Relaxed structures: AuLaO2

The amount of Cd in AuLaO2 was varied, by putting it in place of one La atom in cells of 32 and 16 atoms. In each cell the atoms and the lattice relaxed.

Cd substituting for La in AuLaO2 (P63/mmc), 12.5% Cd, relaxed in PBEsol (Quantum ESPRESSO):
{"group": "P-3m1", "cell": {"a": 7.648, "c": 11.811}, "sites": [["Au", "2d", "1/3", "2/3", 0.2507], ["Au", "6i", 0.1651, 0.3303, 0.749], ["Cd", "1b", 0, 0, 0.5], ["La", "1a", 0, 0, 0], ["La", "3e", 0, 0.5, 0], ["La", "3f", 0, 0.5, 0.5], ["O", "2d", "1/3", "2/3", 0.0819], ["O", "2d", "1/3", "2/3", 0.4195], ["O", "6i", 0.1634, 0.3269, 0.5821], ["O", "6i", 0.1669, 0.3338, 0.918]]}

Cd substituting for La in AuLaO2 (P63/mmc), 25% Cd, relaxed in PBEsol (Quantum ESPRESSO):
16
Lattice="3.7991 0 0 -1.8996 3.2901 0 0 0 23.4825" pbc="T T T"
La 0 0 0.104
O 1.9 1.097 1.081
Au 1.9 1.097 3.075
O 1.9 1.097 5.019
Cd 0 0 5.871
O 0 2.193 6.722
Au 0 2.193 8.666
O 0 2.193 10.66
La 0 0 11.637
O 1.9 1.097 12.631
Au 1.9 1.097 14.626
O 1.9 1.097 16.622
La 0 0 17.612
O 0 2.193 18.602
Au 0 2.193 20.598
O 0 2.193 22.593
